Orthorhombic Y6PtZn5 from first principles

The starting structure is a calculated one from the Alexandria database (agm006068725).

How was it computed?
Our DFT code relaxed the cell in r2SCAN, with our DFT code's soft PAW datasets, plane waves to 500 eV, Gaussian smearing of 0.1 eV. That geometry also served for the hybrid HSE06 (our DFT code). A copy was also relaxed with PBEsol (our DFT code) and the machine-learned potential PET-MAD-S 1.6.

Computing times, on virtual CPUs of a shared AMD EPYC server
Method | k-points | One run
r2SCAN (our DFT code) | 7×7×5 | 1.7 min on 1 CPU
r2SCAN (VASP) | 7×7×5 | not given
PBEsol (our DFT code) | 7×7×5 | 61 s on 1 CPU
r2SCAN+SOC (our DFT code) | 7×7×5 | 77 s on 4 CPUs
HSE06 (our DFT code) | 7×7×5 | 43 s on 12 CPUs
HSE12s (our DFT code) | 7×7×5 | 58 s on 12 CPUs
PET-MAD-S 1.6 | n/a | under 1 s on 1 CPU
One run is the wall time to compute the 12-atom cell from scratch, at fixed geometry with those k-points, plus any analysis of its bands, orbitals and charges, which differs between methods.

HSE06 tends to make a metal's bands too wide and its moments too large, so a GGA is often nearer to measurement. The density of states is a broadened average over interpolated bands, and can be 20% or more from the value at the Fermi level itself.

Where are the atoms?
data_Y6PtZn5
_symmetry_space_group_name_H-M 'Cmmm'
_symmetry_Int_Tables_number 65
_cell_length_a 5.012
_cell_length_b 15.039
_cell_length_c 7.095
_cell_angle_alpha 90
_cell_angle_beta 90
_cell_angle_gamma 90
loop_
_atom_site_label
_atom_site_fract_x
_atom_site_fract_y
_atom_site_fract_z
Zn1 0 0.5 0.5
Zn2 0 0.1745 0
Zn3 0 0.1684 0.5
Y1 0 0 0.2436
Y2 0 0.3368 0.2477
Pt1 0 0.5 0

What does the calculation predict?
Property | r2SCAN | HSE06 | PBEsol | PET-MAD-S 1.6
Formation energy (eV/atom) | −0.566 | n/a | −0.507 | −0.567
Volume per atom (Å³) | 22.28 | n/a | 21.51 | 22.30
Bulk modulus (GPa) | n/a | n/a | 74 | 69
Density of states within 0.4 eV of E_F (states/eV per atom) | 0.63 | 0.53 | 0.74 | n/a
Shear modulus (GPa) | n/a | n/a | 36 | 33
Debye temperature from elasticity (K) | n/a | n/a | 274 | 266
Highest phonon at Γ (cm⁻¹) | n/a | n/a | 183 | 175

It has no band gap in r2SCAN. It has none in HSE06 or HSE12s either.

What is known of its stability?
At 0 K, PBEsol finds no imaginary vibration at the zone centre.